Ba2IrRh3Ga10 (Cm)

Ba2IrRh3Ga10 was built from BaIr2Ga5 (Immm) by replacing 75% of the Ir by Rh in an ordered pattern.

How was it computed?
The geometry is from r2SCAN (our DFT code, 500 eV cutoff) under symmetry constraints. Values from the hybrid HSE06 (our DFT code) and PBEsol (our DFT code) follow a separate relaxation.

Computing times, on virtual CPUs of a shared AMD EPYC server
Method | k-points | One run
r2SCAN (our DFT code) | 5×5×4 | 3.4 min on 1 CPU
r2SCAN (GPAW) | 5×5×4 | not given
PBEsol (our DFT code) | 5×5×4 | 2.8 min on 1 CPU
r2SCAN+SOC (our DFT code) | 5×5×4 | 1.7 min on 6 CPUs
HSE06 (our DFT code) | 5×5×4 | 1.8 min on 8 CPUs
PBEsol+DMFT (w2dynamics) | 6×6×4 | not given
One run is the wall time to compute the 16-atom cell from scratch, at fixed geometry with those k-points, plus any analysis of its bands, orbitals and charges, which differs between methods. DMFT's k-points and times are for primitive cells, which can have fewer atoms, and one run covers its bands and all the iterations of its loop.

HSE06 tends to make a metal's bands too wide and its moments too large, so a GGA is often nearer to measurement. The density of states is a broadened average over interpolated bands, and can be 20% or more from the value at the Fermi level itself. The k-mesh alone can make changes of about 3% in the density of states, so its trend here is hardly resolved.

What does the calculation predict?
Property | r2SCAN | HSE06 | PBEsol
Formation energy (eV/atom) | −0.591 | −0.655 | −0.551
Volume per atom (Å³) | 20.04 | 20.08 | 19.07
Density of states within 0.4 eV of E_F (states/eV per atom) | 0.42 | 0.37 | 0.45

It has no band gap in r2SCAN, and the states at the Fermi level are mainly Ga p and Rh d. It has none in HSE06 either. Dynamical mean-field theory (PBEsol+DMFT in w2dynamics; U = 4.5 eV and J = 0.67 eV on Rh d) describes the paramagnet at 600 K. Such results depend on U and J. The paramagnet is a Fermi liquid. It has a mass enhancement of 1.0 and no large unscreened d moment.

What is known of its stability?
At 0 K, the machine-learned potential MACE-MPA-0 finds no imaginary vibration in a supercell of 64 atoms.

Where are the atoms?
The crystal is monoclinic (Cm). Its primitive cell in POSCAR format:
Ba2IrRh3Ga10
1.0
-5.3413 -2.1097 3.5604
-5.3413 -2.1097 -3.5604
-0.0025 -8.4324 0
Ga Ba Rh Ir
10 2 3 1
Direct
0.5034 0.5034 0.0139
0.4988 0.4988 0.4806
0.8612 0.4742 0.1666
0.8599 0.4773 0.6658
0.139 0.5222 0.8343
0.1368 0.5253 0.3354
0.4773 0.8599 0.6658
0.4742 0.8612 0.1666
0.5253 0.1368 0.3354
0.5222 0.139 0.8343
0.9987 0.9987 0.0017
0.0017 0.0017 0.4985
0.7216 0.7216 0.8882
0.7184 0.7184 0.3925
0.2793 0.2793 0.6119
0.2821 0.2821 0.1086